Relaxed structures: TaNb2Al

In TaNb2Al, every Ta atom was replaced by Zr, Hf or W. Each began in the structure of TaNb2Al, and the atoms and the lattice relaxed within its symmetry.

TaNb2Al (P4/mmm), relaxed in WC (GPAW):
{"group": "P4/mmm", "cell": {"a": 3.376, "c": 6.011}, "sites": [["Al", "1b", 0, 0, 0.5], ["Nb", "2h", 0.5, 0.5, 0.2547], ["Ta", "1a", 0, 0, 0]]}

TaNb2Al (P4/mmm), relaxed in MS0 (VASP):
{"group": "P4/mmm", "cell": {"a": 3.379, "c": 6.018}, "sites": [["Al", "1b", 0, 0, 0.5], ["Nb", "2h", 0.5, 0.5, 0.2526], ["Ta", "1a", 0, 0, 0]]}

TaNb2Al (P4/mmm), relaxed in optB88-vdW (SIESTA):
{"group": "P4/mmm", "cell": {"a": 3.407, "c": 6.068}, "sites": [["Al", "1b", 0, 0, 0.5], ["Nb", "2h", 0.5, 0.5, 0.2539], ["Ta", "1a", 0, 0, 0]]}

ZrNb2Al (P4/mmm), relaxed in PBEsol (our DFT code):
{"group": "P4/mmm", "cell": {"a": 3.459, "c": 6.039}, "sites": [["Al", "1b", 0, 0, 0.5], ["Nb", "2h", 0.5, 0.5, 0.2794], ["Zr", "1a", 0, 0, 0]]}

ZrNb2Al (P4/mmm), relaxed in WC (GPAW):
{"group": "P4/mmm", "cell": {"a": 3.464, "c": 6.044}, "sites": [["Al", "1b", 0, 0, 0.5], ["Nb", "2h", 0.5, 0.5, 0.2798], ["Zr", "1a", 0, 0, 0]]}

ZrNb2Al (P4/mmm), relaxed in MS0 (VASP):
{"group": "P4/mmm", "cell": {"a": 3.481, "c": 6.096}, "sites": [["Al", "1b", 0, 0, 0.5], ["Nb", "2h", 0.5, 0.5, 0.2855], ["Zr", "1a", 0, 0, 0]]}

ZrNb2Al (P4/mmm), relaxed in r2SCAN+SOC (our DFT code):
{"group": "P4/mmm", "cell": {"a": 3.494, "c": 6.112}, "sites": [["Al", "1b", 0, 0, 0.5], ["Nb", "2h", 0.5, 0.5, 0.2887], ["Zr", "1a", 0, 0, 0]]}

ZrNb2Al (P4/mmm), relaxed in HSE06 (our DFT code):
{"group": "P4/mmm", "cell": {"a": 3.503, "c": 6.084}, "sites": [["Al", "1b", 0, 0, 0.5], ["Nb", "2h", 0.5, 0.5, 0.2969], ["Zr", "1a", 0, 0, 0]]}

ZrNb2Al (P4/mmm), relaxed in optB88-vdW (SIESTA):
{"group": "P4/mmm", "cell": {"a": 3.502, "c": 6.108}, "sites": [["Al", "1b", 0, 0, 0.5], ["Nb", "2h", 0.5, 0.5, 0.2805], ["Zr", "1a", 0, 0, 0]]}

HfNb2Al (P4/mmm), relaxed in PBEsol (our DFT code):
{"group": "P4/mmm", "cell": {"a": 3.448, "c": 6.013}, "sites": [["Al", "1b", 0, 0, 0.5], ["Hf", "1a", 0, 0, 0], ["Nb", "2h", 0.5, 0.5, 0.2767]]}

HfNb2Al (P4/mmm), relaxed in WC (GPAW):
{"group": "P4/mmm", "cell": {"a": 3.454, "c": 6.033}, "sites": [["Al", "1b", 0, 0, 0.5], ["Hf", "1a", 0, 0, 0], ["Nb", "2h", 0.5, 0.5, 0.2789]]}

HfNb2Al (P4/mmm), relaxed in MS0 (VASP):
{"group": "P4/mmm", "cell": {"a": 3.455, "c": 6.03}, "sites": [["Al", "1b", 0, 0, 0.5], ["Hf", "1a", 0, 0, 0], ["Nb", "2h", 0.5, 0.5, 0.2751]]}

HfNb2Al (P4/mmm), relaxed in r2SCAN+SOC (our DFT code):
{"group": "P4/mmm", "cell": {"a": 3.478, "c": 6.078}, "sites": [["Al", "1b", 0, 0, 0.5], ["Hf", "1a", 0, 0, 0], ["Nb", "2h", 0.5, 0.5, 0.2849]]}

HfNb2Al (P4/mmm), relaxed in HSE06 (our DFT code):
{"group": "P4/mmm", "cell": {"a": 3.489, "c": 6.075}, "sites": [["Al", "1b", 0, 0, 0.5], ["Hf", "1a", 0, 0, 0], ["Nb", "2h", 0.5, 0.5, 0.2943]]}

HfNb2Al (P4/mmm), relaxed in optB88-vdW (SIESTA):
{"group": "P4/mmm", "cell": {"a": 3.487, "c": 6.076}, "sites": [["Al", "1b", 0, 0, 0.5], ["Hf", "1a", 0, 0, 0], ["Nb", "2h", 0.5, 0.5, 0.277]]}

WNb2Al (P4/mmm), relaxed in WC (GPAW):
{"group": "P4/mmm", "cell": {"a": 3.312, "c": 6.06}, "sites": [["Al", "1b", 0, 0, 0.5], ["Nb", "2h", 0.5, 0.5, 0.2455], ["W", "1a", 0, 0, 0]]}

WNb2Al (P4/mmm), relaxed in MS0 (VASP):
{"group": "P4/mmm", "cell": {"a": 3.322, "c": 6.049}, "sites": [["Al", "1b", 0, 0, 0.5], ["Nb", "2h", 0.5, 0.5, 0.2453], ["W", "1a", 0, 0, 0]]}

WNb2Al (P4/mmm), relaxed in r2SCAN+SOC (our DFT code):
{"group": "P4/mmm", "cell": {"a": 3.335, "c": 6.077}, "sites": [["Al", "1b", 0, 0, 0.5], ["Nb", "2h", 0.5, 0.5, 0.246], ["W", "1a", 0, 0, 0]]}

WNb2Al (P4/mmm), relaxed in HSE06 (our DFT code):
{"group": "P4/mmm", "cell": {"a": 3.329, "c": 6.051}, "sites": [["Al", "1b", 0, 0, 0.5], ["Nb", "2h", 0.5, 0.5, 0.2455], ["W", "1a", 0, 0, 0]]}

WNb2Al (P4/mmm), relaxed in optB88-vdW (SIESTA):
{"group": "P4/mmm", "cell": {"a": 3.347, "c": 6.115}, "sites": [["Al", "1b", 0, 0, 0.5], ["Nb", "2h", 0.5, 0.5, 0.2453], ["W", "1a", 0, 0, 0]]}

HfNb2Al (P4/mmm), held on the lattice of TaNb2Al, relaxed in r2SCAN (our DFT code):
{"group": "P4/mmm", "cell": {"a": 3.394, "c": 6.047}, "sites": [["Al", "1b", 0, 0, 0.5], ["Hf", "1a", 0, 0, 0], ["Nb", "2h", 0.5, 0.5, 0.2794]]}

HfNb2Al (P4/mmm), held on the lattice of TaNb2Al, relaxed in PBEsol (our DFT code):
{"group": "P4/mmm", "cell": {"a": 3.37, "c": 6.009}, "sites": [["Al", "1b", 0, 0, 0.5], ["Hf", "1a", 0, 0, 0], ["Nb", "2h", 0.5, 0.5, 0.2741]]}

HfNb2Al (P4/mmm), held on the lattice of TaNb2Al, relaxed in WC (GPAW):
{"group": "P4/mmm", "cell": {"a": 3.376, "c": 6.011}, "sites": [["Al", "1b", 0, 0, 0.5], ["Hf", "1a", 0, 0, 0], ["Nb", "2h", 0.5, 0.5, 0.2756]]}

HfNb2Al (P4/mmm), held on the lattice of TaNb2Al, relaxed in MS0 (VASP):
{"group": "P4/mmm", "cell": {"a": 3.379, "c": 6.018}, "sites": [["Al", "1b", 0, 0, 0.5], ["Hf", "1a", 0, 0, 0], ["Nb", "2h", 0.5, 0.5, 0.2727]]}

HfNb2Al (P4/mmm), held on the lattice of TaNb2Al, relaxed in r2SCAN+SOC (our DFT code):
{"group": "P4/mmm", "cell": {"a": 3.393, "c": 6.049}, "sites": [["Al", "1b", 0, 0, 0.5], ["Hf", "1a", 0, 0, 0], ["Nb", "2h", 0.5, 0.5, 0.2801]]}

HfNb2Al (P4/mmm), held on the lattice of TaNb2Al, relaxed in HSE06 (our DFT code):
{"group": "P4/mmm", "cell": {"a": 3.389, "c": 6.023}, "sites": [["Al", "1b", 0, 0, 0.5], ["Hf", "1a", 0, 0, 0], ["Nb", "2h", 0.5, 0.5, 0.2862]]}

HfNb2Al (P4/mmm), held on the lattice of TaNb2Al, relaxed in optB88-vdW (SIESTA):
{"group": "P4/mmm", "cell": {"a": 3.407, "c": 6.068}, "sites": [["Al", "1b", 0, 0, 0.5], ["Hf", "1a", 0, 0, 0], ["Nb", "2h", 0.5, 0.5, 0.2744]]}
